Relaxed structures: FeSe

The amount of Sb in FeSe was varied, by putting it in place of one Se atom in cells of 32, 16 and 8 atoms. In each cell the atoms and the lattice relaxed.

Sb substituting for Se in FeSe (P4/nmm), 6.25% Sb, relaxed in rev-vdW-DF2 (VASP) (doubtful):
{"group": "I4mm", "cell": {"a": 10.281, "c": 11.127}, "sites": [["Fe", "8c", 0.1252, 0.1252, 0.3735], ["Fe", "8c", 0.1257, 0.1257, 0.8796], ["Fe", "16e", 0.1243, 0.3751, 0.8753], ["Sb", "2a", 0, 0, 0.7253], ["Se", "2a", 0, 0, 0.2469], ["Se", "4b", 0, 0.5, 0.2476], ["Se", "8c", 0.2482, 0.2482, 0.749], ["Se", "8d", 0, 0.2494, 0.5008], ["Se", "8d", 0, 0.2513, 0.0046]]}

Sb substituting for Se in FeSe (P4/nmm), 12.5% Sb, relaxed in rev-vdW-DF2 (VASP) (doubtful):
{"group": "I4mm", "cell": {"a": 7.257, "c": 11.303}, "sites": [["Fe", "8d", 0, 0.2487, 0.4994], ["Fe", "8d", 0, 0.2518, 0.9969], ["Sb", "2a", 0, 0, 0.1493], ["Se", "2a", 0, 0, 0.6263], ["Se", "4b", 0, 0.5, 0.1238], ["Se", "8c", 0.2495, 0.2495, 0.3729]]}

Sb substituting for Se in FeSe (P4/nmm), 25% Sb, spin-polarized, relaxed in rev-vdW-DF2 (VASP) (doubtful):
{"group": "I4mm", "cell": {"a": 5.089, "c": 11.619}, "sites": [["Fe", "8c", 0.2495, 0.2495, 0.7466], ["Sb", "2a", 0, 0, 0.8996], ["Se", "2a", 0, 0, 0.3721], ["Se", "4b", 0, 0.5, 0.121]]}
